Relaxed structures: LuNbSe4

In LuNbSe4, a fraction x of the Nb atoms was replaced by Ta. Every composition used one cell of 12 atoms with 2 of these sites, and the atoms and the lattice relaxed.

LuNbSe4 (C2/c), relaxed in N12 (VASP):
{"group": "C2/c", "cell": {"a": 7.855, "b": 13.867, "c": 6.307, "beta": 125.64}, "sites": [["Lu", "4e", 0, 0.1299, 0.75], ["Nb", "4e", 0, 0.4188, 0.25], ["Se", "8f", 0.1155, 0.2917, 0.0954], ["Se", "8f", 0.2367, 0.0349, 0.2568]]}

LuNbSe4 (C2/c), relaxed in r2SCAN+SOC (our DFT code):
{"group": "C2/c", "cell": {"a": 8.066, "b": 14.003, "c": 6.409, "beta": 126.75}, "sites": [["Lu", "4e", 0, 0.1287, 0.75], ["Nb", "4e", 0, 0.4153, 0.25], ["Se", "8f", 0.1267, 0.2904, 0.1121], ["Se", "8f", 0.2382, 0.0347, 0.2572]]}

LuNbSe4 (C2/c), relaxed in HSE06 (our DFT code):
{"group": "C2/c", "cell": {"a": 8.044, "b": 14.026, "c": 6.385, "beta": 126.55}, "sites": [["Lu", "4e", 0, 0.1282, 0.75], ["Nb", "4e", 0, 0.4152, 0.25], ["Se", "8f", 0.1239, 0.2914, 0.1088], ["Se", "8f", 0.2399, 0.0342, 0.2585]]}

LuNbSe4 (C2/c), relaxed in rev-vdW-DF2 (CP2K):
{"group": "C2/c", "cell": {"a": 8.009, "b": 13.972, "c": 6.403, "beta": 126.25}, "sites": [["Lu", "4e", 0, 0.1314, 0.75], ["Nb", "4e", 0, 0.4175, 0.25], ["Se", "8f", 0.1223, 0.2892, 0.1067], ["Se", "8f", 0.235, 0.0352, 0.255]]}

Lu2TaNbSe8 (C2), relaxed in PBEsol (our DFT code):
{"group": "C2", "cell": {"a": 7.887, "b": 13.841, "c": 6.315, "beta": 126.01}, "sites": [["Lu", "2a", 0, 0.8699, 0], ["Lu", "2b", 0, 0.1301, 0.5], ["Nb", "2a", 0, 0.417, 0], ["Se", "4c", 0.1185, 0.2898, 0.849], ["Se", "4c", 0.12, 0.7101, 0.3523], ["Se", "4c", 0.2352, 0.0356, 0.0065], ["Se", "4c", 0.2364, 0.9652, 0.5057], ["Ta", "2b", 0, 0.5816, 0.5]]}

Lu2TaNbSe8 (C2), relaxed in N12 (VASP):
{"group": "C2", "cell": {"a": 7.88, "b": 13.88, "c": 6.299, "beta": 125.74}, "sites": [["Lu", "2a", 0, 0.8697, 0], ["Lu", "2b", 0, 0.1304, 0.5], ["Nb", "2a", 0, 0.4182, 0], ["Se", "4c", 0.1178, 0.2918, 0.848], ["Se", "4c", 0.1192, 0.7079, 0.3513], ["Se", "4c", 0.2371, 0.0352, 0.0083], ["Se", "4c", 0.2381, 0.9656, 0.5071], ["Ta", "2b", 0, 0.5805, 0.5]]}

Lu2TaNbSe8 (C2), relaxed in r2SCAN+SOC (our DFT code):
{"group": "C2", "cell": {"a": 8.083, "b": 14.024, "c": 6.392, "beta": 126.77}, "sites": [["Lu", "2a", 0, 0.8709, 0], ["Lu", "2b", 0, 0.1292, 0.5], ["Nb", "2a", 0, 0.4146, 0], ["Se", "4c", 0.1297, 0.2905, 0.8659], ["Se", "4c", 0.1309, 0.7091, 0.3688], ["Se", "4c", 0.2384, 0.0354, 0.0089], ["Se", "4c", 0.2402, 0.9657, 0.5076], ["Ta", "2b", 0, 0.5838, 0.5]]}

Lu2TaNbSe8 (C2), relaxed in HSE06 (our DFT code):
{"group": "C2", "cell": {"a": 8.066, "b": 14.051, "c": 6.376, "beta": 126.58}, "sites": [["Lu", "2a", 0, 0.8713, 0], ["Lu", "2b", 0, 0.1287, 0.5], ["Nb", "2a", 0, 0.4147, 0], ["Se", "4c", 0.1267, 0.2916, 0.8629], ["Se", "4c", 0.1284, 0.7084, 0.3651], ["Se", "4c", 0.2396, 0.0346, 0.0093], ["Se", "4c", 0.2416, 0.9661, 0.509], ["Ta", "2b", 0, 0.5839, 0.5]]}

Lu2TaNbSe8 (C2), relaxed in rev-vdW-DF2 (CP2K):
{"group": "C2", "cell": {"a": 8.033, "b": 13.999, "c": 6.392, "beta": 126.36}, "sites": [["Lu", "2a", 0, 0.8683, 0], ["Lu", "2b", 0, 0.1317, 0.5], ["Nb", "2a", 0, 0.4167, 0], ["Se", "4c", 0.1252, 0.2894, 0.8604], ["Se", "4c", 0.1264, 0.7102, 0.3637], ["Se", "4c", 0.2356, 0.0357, 0.0067], ["Se", "4c", 0.2369, 0.9654, 0.5054], ["Ta", "2b", 0, 0.5819, 0.5]]}

LuTaSe4 (C2/c), relaxed in PBEsol (our DFT code):
{"group": "C2/c", "cell": {"a": 7.918, "b": 13.851, "c": 6.308, "beta": 126.1}, "sites": [["Lu", "4e", 0, 0.1306, 0.75], ["Se", "8f", 0.1226, 0.2902, 0.1054], ["Se", "8f", 0.2367, 0.0351, 0.2568], ["Ta", "4e", 0, 0.4177, 0.25]]}

LuTaSe4 (C2/c), relaxed in N12 (VASP):
{"group": "C2/c", "cell": {"a": 7.908, "b": 13.898, "c": 6.288, "beta": 125.83}, "sites": [["Lu", "4e", 0, 0.1308, 0.75], ["Se", "8f", 0.1218, 0.2923, 0.1045], ["Se", "8f", 0.2385, 0.0347, 0.2586], ["Ta", "4e", 0, 0.4189, 0.25]]}

LuTaSe4 (C2/c), relaxed in HSE06 (our DFT code):
{"group": "C2/c", "cell": {"a": 8.088, "b": 14.075, "c": 6.365, "beta": 126.58}, "sites": [["Lu", "4e", 0, 0.1293, 0.75], ["Se", "8f", 0.1314, 0.2918, 0.1194], ["Se", "8f", 0.2414, 0.0343, 0.2598], ["Ta", "4e", 0, 0.4156, 0.25]]}
